Relaxed structures: Sn3SiO8

One point defect at a time was put into Sn3SiO8: O vacancy (next to 1 Si); O vacancy (next to 1 Si and 2 Sn); Sn vacancy (site 2 of 2). The perfect cell has 36 atoms. Its lattice was held, and the atoms relaxed.

A neutral O vacancy (next to 1 Si) in Sn3SiO8 (Immm), 36-atom cell, relaxed in PBEsol (VASP):
35
Lattice="0 0 -6.5572 0 6.574 0 9.2522 -3.287 -3.2786" pbc="T T T"
O 7.949 0 -9.111
O 6.163 -1.986 -8.177
O 6.163 1.986 -8.177
Sn 4.605 3.287 -8.177
Sn 7.713 3.287 -8.211
Sn 6.155 0 -8.125
O 1.694 0 -6.968
O 4.386 0 -6.945
O 1.461 3.287 -6.199
O 4.823 3.287 -6.107
O 7.524 3.287 -6.116
Sn 7.621 0 -5.583
Si 0.176 3.287 -5.113
O 9.169 -1.278 -4.959
O 9.169 1.278 -4.959
Sn 1.561 0 -4.878
O 3.094 1.311 -4.866
O 0.024 1.381 -4.877
Sn 3.154 3.287 -4.915
Si 6.179 3.287 -4.887
Sn 9.237 3.287 -4.905
O 0.024 5.193 -4.877
O 3.094 5.263 -4.866
O 6.168 -1.397 -4.841
Sn 4.659 0 -4.839
O 6.168 1.397 -4.841
O 1.331 3.287 -3.795
O 4.815 3.287 -3.69
O 7.544 3.287 -3.705
O 1.722 0 -2.8
O 4.443 0 -2.772
Sn 1.487 3.287 -1.708
Si 3.07 0 -1.6
O 3.05 1.925 -1.646
O 3.05 4.649 -1.646

A neutral O vacancy (next to 1 Si and 2 Sn) in Sn3SiO8 (Immm), 36-atom cell, relaxed in PBEsol (VASP):
{"group": "Imm2", "cell": {"a": 6.557, "b": 18.504, "c": 6.574}, "sites": [["O", "2a", 0, 0, 0.5563], ["O", "2a", 0, 0, 0.953], ["O", "2b", 0, 0.5, 0.9658], ["O", "4d", 0, 0.1668, 0.5459], ["O", "4d", 0, 0.1677, 0.9593], ["O", "4d", 0, 0.3333, 0.546], ["O", "4d", 0, 0.3389, 0.9426], ["O", "8e", 0.1797, 0.4291, 0.266], ["O", "8e", 0.1813, 0.0934, 0.2511], ["O", "8e", 0.1821, 0.24, 0.2493], ["Si", "2b", 0, 0.5, 0.2179], ["Si", "4d", 0, 0.1665, 0.2504], ["Sn", "2a", 0, 0, 0.2546], ["Sn", "4d", 0, 0.0837, 0.755], ["Sn", "4d", 0, 0.2523, 0.7526], ["Sn", "4d", 0, 0.3336, 0.2442], ["Sn", "4d", 0, 0.4227, 0.7264]]}

A neutral Sn vacancy (site 2 of 2) in Sn3SiO8 (Immm), 36-atom cell, spin-polarized, relaxed in PBEsol (VASP):
35
Lattice="0 0 -6.5572 0 6.574 0 9.2522 -3.287 -3.2786" pbc="T T T"
O 6.233 -1.984 -8.197
O 9.175 -1.752 -8.197
Sn 6.172 0 -8.197
Si 9.251 0 -8.197
O 9.175 1.752 -8.197
O 6.233 1.984 -8.197
Sn 4.687 3.287 -8.197
Sn 7.837 3.287 -8.197
O 1.813 0 -7.088
O 4.465 0 -7.002
O 7.875 0 -6.984
O 1.331 3.287 -6.125
O 4.837 3.287 -6.119
O 7.554 3.287 -6.115
O 6.123 -1.367 -4.918
O 9.244 -1.302 -4.918
Sn 4.454 0 -4.918
Sn 7.659 0 -4.918
O 2.959 1.322 -4.918
O 9.244 1.302 -4.918
O 6.123 1.367 -4.918
Sn 3.078 3.287 -4.918
Si 6.168 3.287 -4.918
O 2.959 5.252 -4.918
O 1.331 3.287 -3.71
O 4.837 3.287 -3.717
O 7.554 3.287 -3.72
O 7.875 0 -2.852
O 4.465 0 -2.834
O 1.813 0 -2.748
Sn 0.006 0 -1.639
Si 3.168 0 -1.639
O 3.124 1.931 -1.639
Sn 1.553 3.287 -1.639
O 3.124 4.643 -1.639
